Relaxed structures: Nb3Ir

In Nb3Ir, a fraction x of the Ir atoms was replaced by Ru. Every composition used one cell of 8 atoms with 2 of these sites, and the atoms and the lattice relaxed.

Nb3Ir (Pm-3n), relaxed in OFR2 (VASP):
{"group": "Pm-3n", "cell": {"a": 5.12}, "sites": [["Ir", "2a", 0, 0, 0], ["Nb", "6c", 0, 0.5, 0.25]]}

Nb6RuIr (Pm-3), relaxed in PBEsol (VASP):
{"group": "Pm-3", "cell": {"a": 5.105}, "sites": [["Ir", "1b", 0.5, 0.5, 0.5], ["Nb", "6f", 0, 0.5, 0.2493], ["Ru", "1a", 0, 0, 0]]}

Nb6RuIr (Pm-3), relaxed in LDA (GPAW):
{"group": "Pm-3", "cell": {"a": 5.065}, "sites": [["Ir", "1b", 0.5, 0.5, 0.5], ["Nb", "6f", 0, 0.5, 0.2493], ["Ru", "1a", 0, 0, 0]]}

Nb6RuIr (Pm-3), relaxed in OFR2 (VASP):
{"group": "Pm-3", "cell": {"a": 5.117}, "sites": [["Ir", "1b", 0.5, 0.5, 0.5], ["Nb", "6f", 0, 0.5, 0.2492], ["Ru", "1a", 0, 0, 0]]}

Nb3Ru (Pm-3n), relaxed in OFR2 (VASP):
{"group": "Pm-3n", "cell": {"a": 5.112}, "sites": [["Nb", "6c", 0, 0.5, 0.25], ["Ru", "2a", 0, 0, 0]]}
